Crystal record: Ni2AgSi (P4/mmm)

The starting structure is that of Ni2ZnSi (P4/mmm), with Zn replaced by Ag.

Method
Our DFT code relaxed the cell in r2SCAN, with our DFT code's soft PAW datasets, plane waves to 500 eV, Gaussian smearing of 0.1 eV. That geometry also served for the hybrid HSE06 (our DFT code). A copy was also relaxed with PBEsol (our DFT code) and the machine-learned potential SevenNet-l3i5.

Computing times, on virtual CPUs of a shared AMD EPYC server
Method | k-points | One run
r2SCAN (our DFT code) | 13×13×6 | 28 s on 1 CPU
r2SCAN (VASP) | 13×13×6 | not given
PBEsol (our DFT code) | 13×13×6 | 20 s on 1 CPU
SCAN+rVV10 (VASP) | 13×13×6 | not given
r2SCAN (our DFT code, second run) | 13×13×6 | 19 s on 1 CPU
HSE06 (our DFT code) | 12×12×6 | 32 s on 4 CPUs
SevenNet-l3i5 | n/a | under 1 s on 1 CPU
PBEsol+DMFT (w2dynamics) | 12×12×6 | not given
One run is the wall time to compute the 4-atom cell from scratch, at fixed geometry with those k-points, plus any analysis of its bands, orbitals and charges, which differs between methods. DMFT's k-points and times are for primitive cells, which can have fewer atoms, and one run covers its bands and all the iterations of its loop.

The properties listed below are for a state with no moment on Ni. The Fermi velocity is from interpolated bands, which at times puts it 10 to 20% too low. HSE06 tends to make a metal's bands too wide and its moments too large, so a GGA is often nearer to measurement. The density of states is a broadened average over interpolated bands, and can be 20% or more from the value at the Fermi level itself.

Properties
Property | r2SCAN | HSE06 | PBEsol | SevenNet-l3i5
Formation energy (eV/atom) | −0.240 | n/a | −0.324 | −0.265
Volume per atom (Å³) | 12.28 | n/a | 12.12 | 12.68
Bulk modulus (GPa) | n/a | n/a | 176 | 100
Density of states at E_F (states/eV per atom) | 0.36 | 0.25 | 0.40 | n/a
Shear modulus (GPa) | n/a | n/a | 66 | 43
Debye temperature from elasticity (K) | n/a | n/a | 400 | 324
Highest phonon at Γ (cm⁻¹) | n/a | n/a | 356 | 340
Mean Fermi velocity (10⁵ m/s) | 5.8 | 8.1 | 5.4 | n/a

It has no band gap in r2SCAN. It has none in HSE06 either. Dynamical mean-field theory (PBEsol+DMFT in w2dynamics; U = 8.5 eV and J = 0.93 eV on Ni d) describes the paramagnet at 600 K. Such results depend on U and J. The paramagnet is a Fermi liquid. It has a mass enhancement of 1.2 and no large unscreened d moment.

Stability
At 0 K, PBEsol finds no imaginary vibration at the zone centre.

Structure
data_Ni2AgSi
_symmetry_space_group_name_H-M 'P4/mmm'
_symmetry_Int_Tables_number 123
_cell_length_a 2.73
_cell_length_b 2.73
_cell_length_c 6.589
_cell_angle_alpha 90
_cell_angle_beta 90
_cell_angle_gamma 90
loop_
_atom_site_label
_atom_site_fract_x
_atom_site_fract_y
_atom_site_fract_z
Si1 0.5 0.5 0
Ni1 0 0 0.1996
Ag1 0.5 0.5 0.5